Relaxed structures: LaSc3S4

Biaxial strain was applied to LaSc3S4 in the (001) plane. Positive strain is tensile. The atoms and the rest of the lattice relaxed, so that the only stress is the imposed one.

LaSc3S4 (Pm-3m), relaxed in WC (GPAW):
{"group": "Pm-3m", "cell": {"a": 5.382}, "sites": [["La", "1a", 0, 0, 0], ["S", "1b", 0.5, 0.5, 0.5], ["S", "3d", 0, 0, 0.5], ["Sc", "3c", 0, 0.5, 0.5]]}

LaSc3S4 (Pm-3m), relaxed in SCAN+rVV10 (VASP):
{"group": "Pm-3m", "cell": {"a": 5.42}, "sites": [["La", "1a", 0, 0, 0], ["S", "1b", 0.5, 0.5, 0.5], ["S", "3d", 0, 0, 0.5], ["Sc", "3c", 0, 0.5, 0.5]]}

LaSc3S4 (Pm-3m), relaxed in HSE12 (our DFT code):
{"group": "Pm-3m", "cell": {"a": 5.412}, "sites": [["La", "1a", 0, 0, 0], ["S", "1b", 0.5, 0.5, 0.5], ["S", "3d", 0, 0, 0.5], ["Sc", "3c", 0, 0.5, 0.5]]}

LaSc3S4 (Pm-3m), -1.5% biaxial strain in the (001) plane, relaxed in r2SCAN (our DFT code):
{"group": "P4/mmm", "cell": {"a": 5.362, "c": 5.465}, "sites": [["La", "1a", 0, 0, 0], ["S", "1b", 0, 0, 0.5], ["S", "1d", 0.5, 0.5, 0.5], ["S", "2f", 0, 0.5, 0], ["Sc", "1c", 0.5, 0.5, 0], ["Sc", "2e", 0, 0.5, 0.5]]}

LaSc3S4 (Pm-3m), -1.5% biaxial strain in the (001) plane, relaxed in SCAN+rVV10 (VASP):
{"group": "P4/mmm", "cell": {"a": 5.339, "c": 5.443}, "sites": [["La", "1a", 0, 0, 0], ["S", "1b", 0, 0, 0.5], ["S", "1d", 0.5, 0.5, 0.5], ["S", "2f", 0, 0.5, 0], ["Sc", "1c", 0.5, 0.5, 0], ["Sc", "2e", 0, 0.5, 0.5]]}

LaSc3S4 (Pm-3m), -1.5% biaxial strain in the (001) plane, relaxed in HSE12 (our DFT code):
{"group": "P4/mmm", "cell": {"a": 5.331, "c": 5.432}, "sites": [["La", "1a", 0, 0, 0], ["S", "1b", 0, 0, 0.5], ["S", "1d", 0.5, 0.5, 0.5], ["S", "2f", 0, 0.5, 0], ["Sc", "1c", 0.5, 0.5, 0], ["Sc", "2e", 0, 0.5, 0.5]]}

LaSc3S4 (Pm-3m), -1.5% biaxial strain in the (001) plane, relaxed in HSE06 (our DFT code):
{"group": "P4/mmm", "cell": {"a": 5.335, "c": 5.438}, "sites": [["La", "1a", 0, 0, 0], ["S", "1b", 0, 0, 0.5], ["S", "1d", 0.5, 0.5, 0.5], ["S", "2f", 0, 0.5, 0], ["Sc", "1c", 0.5, 0.5, 0], ["Sc", "2e", 0, 0.5, 0.5]]}

LaSc3S4 (Pm-3m), -0.75% biaxial strain in the (001) plane, relaxed in r2SCAN (our DFT code):
{"group": "P4/mmm", "cell": {"a": 5.403, "c": 5.453}, "sites": [["La", "1a", 0, 0, 0], ["S", "1b", 0, 0, 0.5], ["S", "1d", 0.5, 0.5, 0.5], ["S", "2f", 0, 0.5, 0], ["Sc", "1c", 0.5, 0.5, 0], ["Sc", "2e", 0, 0.5, 0.5]]}

LaSc3S4 (Pm-3m), -0.75% biaxial strain in the (001) plane, relaxed in PBEsol (our DFT code):
{"group": "P4/mmm", "cell": {"a": 5.334, "c": 5.383}, "sites": [["La", "1a", 0, 0, 0], ["S", "1b", 0, 0, 0.5], ["S", "1d", 0.5, 0.5, 0.5], ["S", "2f", 0, 0.5, 0], ["Sc", "1c", 0.5, 0.5, 0], ["Sc", "2e", 0, 0.5, 0.5]]}

LaSc3S4 (Pm-3m), -0.75% biaxial strain in the (001) plane, relaxed in WC (GPAW):
{"group": "P4/mmm", "cell": {"a": 5.342, "c": 5.391}, "sites": [["La", "1a", 0, 0, 0], ["S", "1b", 0, 0, 0.5], ["S", "1d", 0.5, 0.5, 0.5], ["S", "2f", 0, 0.5, 0], ["Sc", "1c", 0.5, 0.5, 0], ["Sc", "2e", 0, 0.5, 0.5]]}

LaSc3S4 (Pm-3m), -0.75% biaxial strain in the (001) plane, relaxed in SCAN+rVV10 (VASP):
{"group": "P4/mmm", "cell": {"a": 5.38, "c": 5.431}, "sites": [["La", "1a", 0, 0, 0], ["S", "1b", 0, 0, 0.5], ["S", "1d", 0.5, 0.5, 0.5], ["S", "2f", 0, 0.5, 0], ["Sc", "1c", 0.5, 0.5, 0], ["Sc", "2e", 0, 0.5, 0.5]]}

LaSc3S4 (Pm-3m), -0.75% biaxial strain in the (001) plane, relaxed in HSE12 (our DFT code):
{"group": "P4/mmm", "cell": {"a": 5.371, "c": 5.422}, "sites": [["La", "1a", 0, 0, 0], ["S", "1b", 0, 0, 0.5], ["S", "1d", 0.5, 0.5, 0.5], ["S", "2f", 0, 0.5, 0], ["Sc", "1c", 0.5, 0.5, 0], ["Sc", "2e", 0, 0.5, 0.5]]}

LaSc3S4 (Pm-3m), -0.75% biaxial strain in the (001) plane, relaxed in HSE06 (our DFT code):
{"group": "P4/mmm", "cell": {"a": 5.376, "c": 5.427}, "sites": [["La", "1a", 0, 0, 0], ["S", "1b", 0, 0, 0.5], ["S", "1d", 0.5, 0.5, 0.5], ["S", "2f", 0, 0.5, 0], ["Sc", "1c", 0.5, 0.5, 0], ["Sc", "2e", 0, 0.5, 0.5]]}

LaSc3S4 (Pm-3m), +0.75% biaxial strain in the (001) plane, relaxed in r2SCAN (our DFT code):
{"group": "P4/mmm", "cell": {"a": 5.484, "c": 5.433}, "sites": [["La", "1a", 0, 0, 0], ["S", "1b", 0, 0, 0.5], ["S", "1d", 0.5, 0.5, 0.5], ["S", "2f", 0, 0.5, 0], ["Sc", "1c", 0.5, 0.5, 0], ["Sc", "2e", 0, 0.5, 0.5]]}

LaSc3S4 (Pm-3m), +0.75% biaxial strain in the (001) plane, relaxed in PBEsol (our DFT code):
{"group": "P4/mmm", "cell": {"a": 5.415, "c": 5.366}, "sites": [["La", "1a", 0, 0, 0], ["S", "1b", 0, 0, 0.5], ["S", "1d", 0.5, 0.5, 0.5], ["S", "2f", 0, 0.5, 0], ["Sc", "1c", 0.5, 0.5, 0], ["Sc", "2e", 0, 0.5, 0.5]]}

LaSc3S4 (Pm-3m), +0.75% biaxial strain in the (001) plane, relaxed in SCAN+rVV10 (VASP):
{"group": "P4/mmm", "cell": {"a": 5.461, "c": 5.41}, "sites": [["La", "1a", 0, 0, 0], ["S", "1b", 0, 0, 0.5], ["S", "1d", 0.5, 0.5, 0.5], ["S", "2f", 0, 0.5, 0], ["Sc", "1c", 0.5, 0.5, 0], ["Sc", "2e", 0, 0.5, 0.5]]}

LaSc3S4 (Pm-3m), +0.75% biaxial strain in the (001) plane, relaxed in HSE12 (our DFT code):
{"group": "P4/mmm", "cell": {"a": 5.452, "c": 5.402}, "sites": [["La", "1a", 0, 0, 0], ["S", "1b", 0, 0, 0.5], ["S", "1d", 0.5, 0.5, 0.5], ["S", "2f", 0, 0.5, 0], ["Sc", "1c", 0.5, 0.5, 0], ["Sc", "2e", 0, 0.5, 0.5]]}

LaSc3S4 (Pm-3m), +0.75% biaxial strain in the (001) plane, relaxed in HSE06 (our DFT code):
{"group": "P4/mmm", "cell": {"a": 5.457, "c": 5.407}, "sites": [["La", "1a", 0, 0, 0], ["S", "1b", 0, 0, 0.5], ["S", "1d", 0.5, 0.5, 0.5], ["S", "2f", 0, 0.5, 0], ["Sc", "1c", 0.5, 0.5, 0], ["Sc", "2e", 0, 0.5, 0.5]]}

LaSc3S4 (Pm-3m), +1.5% biaxial strain in the (001) plane, relaxed in r2SCAN (our DFT code):
{"group": "P4/mmm", "cell": {"a": 5.525, "c": 5.423}, "sites": [["La", "1a", 0, 0, 0], ["S", "1b", 0, 0, 0.5], ["S", "1d", 0.5, 0.5, 0.5], ["S", "2f", 0, 0.5, 0], ["Sc", "1c", 0.5, 0.5, 0], ["Sc", "2e", 0, 0.5, 0.5]]}

LaSc3S4 (Pm-3m), +1.5% biaxial strain in the (001) plane, relaxed in SCAN+rVV10 (VASP):
{"group": "P4/mmm", "cell": {"a": 5.502, "c": 5.401}, "sites": [["La", "1a", 0, 0, 0], ["S", "1b", 0, 0, 0.5], ["S", "1d", 0.5, 0.5, 0.5], ["S", "2f", 0, 0.5, 0], ["Sc", "1c", 0.5, 0.5, 0], ["Sc", "2e", 0, 0.5, 0.5]]}

LaSc3S4 (Pm-3m), +1.5% biaxial strain in the (001) plane, relaxed in HSE12 (our DFT code):
{"group": "P4/mmm", "cell": {"a": 5.493, "c": 5.392}, "sites": [["La", "1a", 0, 0, 0], ["S", "1b", 0, 0, 0.5], ["S", "1d", 0.5, 0.5, 0.5], ["S", "2f", 0, 0.5, 0], ["Sc", "1c", 0.5, 0.5, 0], ["Sc", "2e", 0, 0.5, 0.5]]}

LaSc3S4 (Pm-3m), +1.5% biaxial strain in the (001) plane, relaxed in HSE06 (our DFT code):
{"group": "P4/mmm", "cell": {"a": 5.498, "c": 5.397}, "sites": [["La", "1a", 0, 0, 0], ["S", "1b", 0, 0, 0.5], ["S", "1d", 0.5, 0.5, 0.5], ["S", "2f", 0, 0.5, 0], ["Sc", "1c", 0.5, 0.5, 0], ["Sc", "2e", 0, 0.5, 0.5]]}

LaSc3S4 (Pm-3m), +1.5% biaxial strain in the (001) plane, other dimensions held, relaxed in r2SCAN (our DFT code):
{"group": "P4/mmm", "cell": {"a": 5.525, "c": 5.443}, "sites": [["La", "1a", 0, 0, 0], ["S", "1b", 0, 0, 0.5], ["S", "1d", 0.5, 0.5, 0.5], ["S", "2f", 0, 0.5, 0], ["Sc", "1c", 0.5, 0.5, 0], ["Sc", "2e", 0, 0.5, 0.5]]}

LaSc3S4 (Pm-3m), +1.5% biaxial strain in the (001) plane, other dimensions held, relaxed in PBEsol (our DFT code):
{"group": "P4/mmm", "cell": {"a": 5.455, "c": 5.375}, "sites": [["La", "1a", 0, 0, 0], ["S", "1b", 0, 0, 0.5], ["S", "1d", 0.5, 0.5, 0.5], ["S", "2f", 0, 0.5, 0], ["Sc", "1c", 0.5, 0.5, 0], ["Sc", "2e", 0, 0.5, 0.5]]}

LaSc3S4 (Pm-3m), +1.5% biaxial strain in the (001) plane, other dimensions held, relaxed in WC (GPAW):
{"group": "P4/mmm", "cell": {"a": 5.463, "c": 5.382}, "sites": [["La", "1a", 0, 0, 0], ["S", "1b", 0, 0, 0.5], ["S", "1d", 0.5, 0.5, 0.5], ["S", "2f", 0, 0.5, 0], ["Sc", "1c", 0.5, 0.5, 0], ["Sc", "2e", 0, 0.5, 0.5]]}

LaSc3S4 (Pm-3m), +1.5% biaxial strain in the (001) plane, other dimensions held, relaxed in SCAN+rVV10 (VASP):
{"group": "P4/mmm", "cell": {"a": 5.502, "c": 5.42}, "sites": [["La", "1a", 0, 0, 0], ["S", "1b", 0, 0, 0.5], ["S", "1d", 0.5, 0.5, 0.5], ["S", "2f", 0, 0.5, 0], ["Sc", "1c", 0.5, 0.5, 0], ["Sc", "2e", 0, 0.5, 0.5]]}

LaSc3S4 (Pm-3m), +1.5% biaxial strain in the (001) plane, other dimensions held, relaxed in HSE12 (our DFT code):
{"group": "P4/mmm", "cell": {"a": 5.493, "c": 5.412}, "sites": [["La", "1a", 0, 0, 0], ["S", "1b", 0, 0, 0.5], ["S", "1d", 0.5, 0.5, 0.5], ["S", "2f", 0, 0.5, 0], ["Sc", "1c", 0.5, 0.5, 0], ["Sc", "2e", 0, 0.5, 0.5]]}

LaSc3S4 (Pm-3m), +1.5% biaxial strain in the (001) plane, other dimensions held, relaxed in HSE06 (our DFT code):
{"group": "P4/mmm", "cell": {"a": 5.498, "c": 5.417}, "sites": [["La", "1a", 0, 0, 0], ["S", "1b", 0, 0, 0.5], ["S", "1d", 0.5, 0.5, 0.5], ["S", "2f", 0, 0.5, 0], ["Sc", "1c", 0.5, 0.5, 0], ["Sc", "2e", 0, 0.5, 0.5]]}
